Relaxed structures: Mg2Hg3Zn2Te7

Biaxial strain was applied to Mg2Hg3Zn2Te7 in the (10-10) plane. Positive strain is tensile. Indices refer to the conventional cell of the ordered crystal (R3m). The atoms and the rest of the lattice relaxed, so that the only stress is the imposed one.

Mg2Hg3Zn2Te7 (R3m), relaxed in PBEsol (VASP):
{"group": "R3m", "cell": {"a": 4.498, "c": 77.47}, "sites": [["Hg", "3a", 0, 0, 0.0725], ["Hg", "3a", 0, 0, 0.2144], ["Hg", "3a", 0, 0, 0.9305], ["Mg", "3a", 0, 0, 0.3564], ["Mg", "3a", 0, 0, 0.4984], ["Te", "3a", 0, 0, 0.1087], ["Te", "3a", 0, 0, 0.2504], ["Te", "3a", 0, 0, 0.3924], ["Te", "3a", 0, 0, 0.5343], ["Te", "3a", 0, 0, 0.6774], ["Te", "3a", 0, 0, 0.8193], ["Te", "3a", 0, 0, 0.9667], ["Zn", "3a", 0, 0, 0.6433], ["Zn", "3a", 0, 0, 0.7852]]}

Mg2Hg3Zn2Te7 (R3m), -0.75% biaxial strain in the (10-10) plane, relaxed in r2SCAN (VASP):
{"group": "Cm", "cell": {"a": 7.9, "b": 4.495, "c": 25.927, "beta": 95.48}, "sites": [["Hg", "2a", 0.0683, 0, 0.2086], ["Hg", "2a", 0.2845, 0.5, 0.3575], ["Hg", "2a", 0.4261, 0.5, 0.7828], ["Mg", "2a", 0.0011, 0.5, 0.5055], ["Mg", "2a", 0.1433, 0.5, 0.931], ["Te", "2a", 0.0341, 0, 0.0992], ["Te", "2a", 0.108, 0.5, 0.8234], ["Te", "2a", 0.1811, 0, 0.5413], ["Te", "2a", 0.2499, 0.5, 0.2487], ["Te", "2a", 0.3232, 0, 0.9667], ["Te", "2a", 0.3922, 0.5, 0.6737], ["Te", "2a", 0.4663, 0, 0.3979], ["Zn", "2a", 0.2151, 0, 0.6442], ["Zn", "2a", 0.3569, 0, 0.0695]]}

Mg2Hg3Zn2Te7 (R3m), -0.75% biaxial strain in the (10-10) plane, relaxed in PBEsol (VASP):
{"group": "Cm", "cell": {"a": 7.849, "b": 4.465, "c": 25.747, "beta": 95.48}, "sites": [["Hg", "2a", 0.0684, 0, 0.2088], ["Hg", "2a", 0.2846, 0.5, 0.3571], ["Hg", "2a", 0.4262, 0.5, 0.7827], ["Mg", "2a", 0.0006, 0.5, 0.5051], ["Mg", "2a", 0.1426, 0.5, 0.9309], ["Te", "2a", 0.0348, 0, 0.0995], ["Te", "2a", 0.1078, 0.5, 0.8227], ["Te", "2a", 0.1809, 0, 0.5417], ["Te", "2a", 0.2499, 0.5, 0.2485], ["Te", "2a", 0.323, 0, 0.9675], ["Te", "2a", 0.3921, 0.5, 0.6737], ["Te", "2a", 0.4662, 0, 0.3969], ["Zn", "2a", 0.215, 0, 0.6445], ["Zn", "2a", 0.3578, 0, 0.0703]]}

Mg2Hg3Zn2Te7 (R3m), -1.5% biaxial strain in the (10-10) plane, relaxed in r2SCAN (VASP):
{"group": "Cm", "cell": {"a": 7.958, "b": 4.461, "c": 25.719, "beta": 95.21}, "sites": [["Hg", "2a", 0.0669, 0, 0.2088], ["Hg", "2a", 0.2833, 0.5, 0.3578], ["Hg", "2a", 0.4245, 0.5, 0.7831], ["Mg", "2a", 0.0003, 0.5, 0.5058], ["Mg", "2a", 0.1427, 0.5, 0.9312], ["Te", "2a", 0.0359, 0, 0.0989], ["Te", "2a", 0.108, 0.5, 0.8233], ["Te", "2a", 0.1815, 0, 0.5411], ["Te", "2a", 0.2502, 0.5, 0.2486], ["Te", "2a", 0.3239, 0, 0.9664], ["Te", "2a", 0.3927, 0.5, 0.6735], ["Te", "2a", 0.4666, 0, 0.3978], ["Zn", "2a", 0.2151, 0, 0.6444], ["Zn", "2a", 0.3585, 0, 0.0696]]}

Mg2Hg3Zn2Te7 (R3m), -1.5% biaxial strain in the (10-10) plane, relaxed in PBEsol (VASP):
{"group": "Cm", "cell": {"a": 7.908, "b": 4.431, "c": 25.54, "beta": 95.22}, "sites": [["Hg", "2a", 0.0674, 0, 0.209], ["Hg", "2a", 0.284, 0.5, 0.3575], ["Hg", "2a", 0.4251, 0.5, 0.7829], ["Mg", "2a", 0.1417, 0.5, 0.9311], ["Mg", "2a", 0.4998, 0, 0.5054], ["Te", "2a", 0.0354, 0, 0.0992], ["Te", "2a", 0.1083, 0.5, 0.8226], ["Te", "2a", 0.1814, 0, 0.5414], ["Te", "2a", 0.2504, 0.5, 0.2483], ["Te", "2a", 0.3233, 0, 0.9671], ["Te", "2a", 0.3931, 0.5, 0.6734], ["Te", "2a", 0.467, 0, 0.3969], ["Zn", "2a", 0.2154, 0, 0.6447], ["Zn", "2a", 0.3578, 0, 0.0704]]}

Mg2Hg3Zn2Te7 (R3m), -2.25% biaxial strain in the (10-10) plane, relaxed in r2SCAN (VASP):
{"group": "Cm", "cell": {"a": 8.018, "b": 4.427, "c": 25.51, "beta": 94.94}, "sites": [["Hg", "2a", 0.0657, 0, 0.2091], ["Hg", "2a", 0.2819, 0.5, 0.3582], ["Hg", "2a", 0.4228, 0.5, 0.7833], ["Mg", "2a", 0.1422, 0.5, 0.9314], ["Mg", "2a", 0.4992, 0, 0.506], ["Te", "2a", 0.0382, 0, 0.0986], ["Te", "2a", 0.1079, 0.5, 0.8231], ["Te", "2a", 0.1815, 0, 0.5407], ["Te", "2a", 0.2506, 0.5, 0.2484], ["Te", "2a", 0.3246, 0, 0.966], ["Te", "2a", 0.393, 0.5, 0.6732], ["Te", "2a", 0.4668, 0, 0.3977], ["Zn", "2a", 0.2148, 0, 0.6445], ["Zn", "2a", 0.3605, 0, 0.0697]]}

Mg2Hg3Zn2Te7 (R3m), -2.25% biaxial strain in the (10-10) plane, relaxed in PBEsol (VASP):
{"group": "Cm", "cell": {"a": 7.969, "b": 4.397, "c": 25.334, "beta": 94.96}, "sites": [["Hg", "2a", 0.0665, 0, 0.2092], ["Hg", "2a", 0.2834, 0.5, 0.3579], ["Hg", "2a", 0.4243, 0.5, 0.7832], ["Mg", "2a", 0.1405, 0.5, 0.9313], ["Mg", "2a", 0.4987, 0, 0.5057], ["Te", "2a", 0.0361, 0, 0.0988], ["Te", "2a", 0.109, 0.5, 0.8225], ["Te", "2a", 0.1816, 0, 0.5411], ["Te", "2a", 0.2511, 0.5, 0.2482], ["Te", "2a", 0.3234, 0, 0.9667], ["Te", "2a", 0.3941, 0.5, 0.6732], ["Te", "2a", 0.4679, 0, 0.3968], ["Zn", "2a", 0.2158, 0, 0.6449], ["Zn", "2a", 0.3578, 0, 0.0705]]}

Mg2Hg3Zn2Te7 (R3m), -2.25% biaxial strain in the (10-10) plane, other dimensions held, relaxed in r2SCAN (VASP):
{"group": "Cm", "cell": {"a": 7.844, "b": 4.427, "c": 25.553, "beta": 95.87}, "sites": [["Hg", "2a", 0.074, 0, 0.2173], ["Hg", "2a", 0.2152, 0, 0.6424], ["Hg", "2a", 0.4326, 0.5, 0.7916], ["Mg", "2a", 0.0009, 0.5, 0.4942], ["Mg", "2a", 0.3588, 0, 0.0689], ["Te", "2a", 0.0314, 0.5, 0.6019], ["Te", "2a", 0.1074, 0, 0.3266], ["Te", "2a", 0.1773, 0.5, 0.0335], ["Te", "2a", 0.2487, 0, 0.7514], ["Te", "2a", 0.3194, 0.5, 0.4588], ["Te", "2a", 0.3901, 0, 0.1765], ["Te", "2a", 0.465, 0.5, 0.9013], ["Zn", "2a", 0.1433, 0.5, 0.9303], ["Zn", "2a", 0.2858, 0.5, 0.3554]]}

Mg2Hg3Zn2Te7 (R3m), -2.25% biaxial strain in the (10-10) plane, other dimensions held, relaxed in PBEsol (VASP):
{"group": "Cm", "cell": {"a": 7.791, "b": 4.397, "c": 25.376, "beta": 95.87}, "sites": [["Hg", "2a", 0.0737, 0, 0.2174], ["Hg", "2a", 0.2152, 0, 0.6426], ["Hg", "2a", 0.433, 0.5, 0.7915], ["Mg", "2a", 0.0021, 0.5, 0.4945], ["Mg", "2a", 0.3599, 0, 0.069], ["Te", "2a", 0.0316, 0.5, 0.6026], ["Te", "2a", 0.1069, 0, 0.3267], ["Te", "2a", 0.1779, 0.5, 0.0329], ["Te", "2a", 0.2491, 0, 0.7516], ["Te", "2a", 0.3201, 0.5, 0.4583], ["Te", "2a", 0.39, 0, 0.1771], ["Te", "2a", 0.4636, 0.5, 0.9012], ["Zn", "2a", 0.1417, 0.5, 0.9296], ["Zn", "2a", 0.2852, 0.5, 0.355]]}
